Relaxed structures: RhGa

In RhGa, every Ga atom was replaced by Mn, Zr or Hf. Each began in the structure of RhGa, and the atoms and the lattice relaxed within its symmetry.

RhGa (Pm-3m), relaxed in AM05 (VASP):
{"group": "Pm-3m", "cell": {"a": 2.991}, "sites": [["Ga", "1b", 0.5, 0.5, 0.5], ["Rh", "1a", 0, 0, 0]]}

RhGa (Pm-3m), relaxed in SOGGA11 (VASP):
{"group": "Pm-3m", "cell": {"a": 3.043}, "sites": [["Ga", "1b", 0.5, 0.5, 0.5], ["Rh", "1a", 0, 0, 0]]}

RhGa (Pm-3m), relaxed in MS2 (GPAW):
{"group": "Pm-3m", "cell": {"a": 3.002}, "sites": [["Ga", "1b", 0.5, 0.5, 0.5], ["Rh", "1a", 0, 0, 0]]}

RhGa (Pm-3m), relaxed in HSE12s (our DFT code):
{"group": "Pm-3m", "cell": {"a": 2.99}, "sites": [["Ga", "1b", 0.5, 0.5, 0.5], ["Rh", "1a", 0, 0, 0]]}

RhMn (Pm-3m), spin-polarized, relaxed in SOGGA11 (VASP):
{"group": "Pm-3m", "cell": {"a": 3.055}, "sites": [["Mn", "1b", 0.5, 0.5, 0.5], ["Rh", "1a", 0, 0, 0]]}

RhMn (Pm-3m), spin-polarized, relaxed in HSE12s (our DFT code) (doubtful):
{"group": "Pm-3m", "cell": {"a": 3.101}, "sites": [["Mn", "1b", 0.5, 0.5, 0.5], ["Rh", "1a", 0, 0, 0]]}

RhZr (Pm-3m), unstable to distortion according to a learned potential, relaxed in AM05 (VASP):
{"group": "Pm-3m", "cell": {"a": 3.25}, "sites": [["Rh", "1a", 0, 0, 0], ["Zr", "1b", 0.5, 0.5, 0.5]]}

RhZr (Pm-3m), unstable to distortion according to a learned potential, relaxed in SOGGA11 (VASP):
{"group": "Pm-3m", "cell": {"a": 3.294}, "sites": [["Rh", "1a", 0, 0, 0], ["Zr", "1b", 0.5, 0.5, 0.5]]}

RhZr (Pm-3m), unstable to distortion according to a learned potential, relaxed in MS2 (GPAW):
{"group": "Pm-3m", "cell": {"a": 3.271}, "sites": [["Rh", "1a", 0, 0, 0], ["Zr", "1b", 0.5, 0.5, 0.5]]}

RhZr (Pm-3m), unstable to distortion according to a learned potential, relaxed in HSE12s (our DFT code):
{"group": "Pm-3m", "cell": {"a": 3.265}, "sites": [["Rh", "1a", 0, 0, 0], ["Zr", "1b", 0.5, 0.5, 0.5]]}

RhZr (Pm-3m), unstable to distortion according to a learned potential, relaxed in HSE06 (our DFT code):
{"group": "Pm-3m", "cell": {"a": 3.27}, "sites": [["Rh", "1a", 0, 0, 0], ["Zr", "1b", 0.5, 0.5, 0.5]]}

RhHf (Pm-3m), unstable to distortion according to a learned potential, relaxed in AM05 (VASP):
{"group": "Pm-3m", "cell": {"a": 3.222}, "sites": [["Hf", "1b", 0.5, 0.5, 0.5], ["Rh", "1a", 0, 0, 0]]}

RhHf (Pm-3m), unstable to distortion according to a learned potential, relaxed in SOGGA11 (VASP):
{"group": "Pm-3m", "cell": {"a": 3.283}, "sites": [["Hf", "1b", 0.5, 0.5, 0.5], ["Rh", "1a", 0, 0, 0]]}

RhHf (Pm-3m), unstable to distortion according to a learned potential, relaxed in MS2 (GPAW):
{"group": "Pm-3m", "cell": {"a": 3.238}, "sites": [["Hf", "1b", 0.5, 0.5, 0.5], ["Rh", "1a", 0, 0, 0]]}

RhHf (Pm-3m), unstable to distortion according to a learned potential, relaxed in HSE12s (our DFT code):
{"group": "Pm-3m", "cell": {"a": 3.25}, "sites": [["Hf", "1b", 0.5, 0.5, 0.5], ["Rh", "1a", 0, 0, 0]]}

RhHf (Pm-3m), unstable to distortion according to a learned potential, relaxed in HSE06 (our DFT code):
{"group": "Pm-3m", "cell": {"a": 3.253}, "sites": [["Hf", "1b", 0.5, 0.5, 0.5], ["Rh", "1a", 0, 0, 0]]}

RhMn (Pm-3m), held on the lattice of RhGa, spin-polarized, relaxed in r2SCAN (our DFT code):
{"group": "Pm-3m", "cell": {"a": 3.003}, "sites": [["Mn", "1b", 0.5, 0.5, 0.5], ["Rh", "1a", 0, 0, 0]]}

RhMn (Pm-3m), held on the lattice of RhGa, spin-polarized, relaxed in PBEsol (our DFT code):
{"group": "Pm-3m", "cell": {"a": 2.995}, "sites": [["Mn", "1b", 0.5, 0.5, 0.5], ["Rh", "1a", 0, 0, 0]]}

RhMn (Pm-3m), held on the lattice of RhGa, spin-polarized, relaxed in AM05 (VASP):
{"group": "Pm-3m", "cell": {"a": 2.991}, "sites": [["Mn", "1b", 0.5, 0.5, 0.5], ["Rh", "1a", 0, 0, 0]]}

RhMn (Pm-3m), held on the lattice of RhGa, spin-polarized, relaxed in SOGGA11 (VASP):
{"group": "Pm-3m", "cell": {"a": 3.043}, "sites": [["Mn", "1b", 0.5, 0.5, 0.5], ["Rh", "1a", 0, 0, 0]]}

RhMn (Pm-3m), held on the lattice of RhGa, spin-polarized, relaxed in MS2 (GPAW):
{"group": "Pm-3m", "cell": {"a": 3.002}, "sites": [["Mn", "1b", 0.5, 0.5, 0.5], ["Rh", "1a", 0, 0, 0]]}

RhMn (Pm-3m), held on the lattice of RhGa, spin-polarized, relaxed in HSE12s (our DFT code):
{"group": "Pm-3m", "cell": {"a": 2.99}, "sites": [["Mn", "1b", 0.5, 0.5, 0.5], ["Rh", "1a", 0, 0, 0]]}

RhMn (Pm-3m), held on the lattice of RhGa, spin-polarized, relaxed in HSE06 (our DFT code):
{"group": "Pm-3m", "cell": {"a": 2.999}, "sites": [["Mn", "1b", 0.5, 0.5, 0.5], ["Rh", "1a", 0, 0, 0]]}
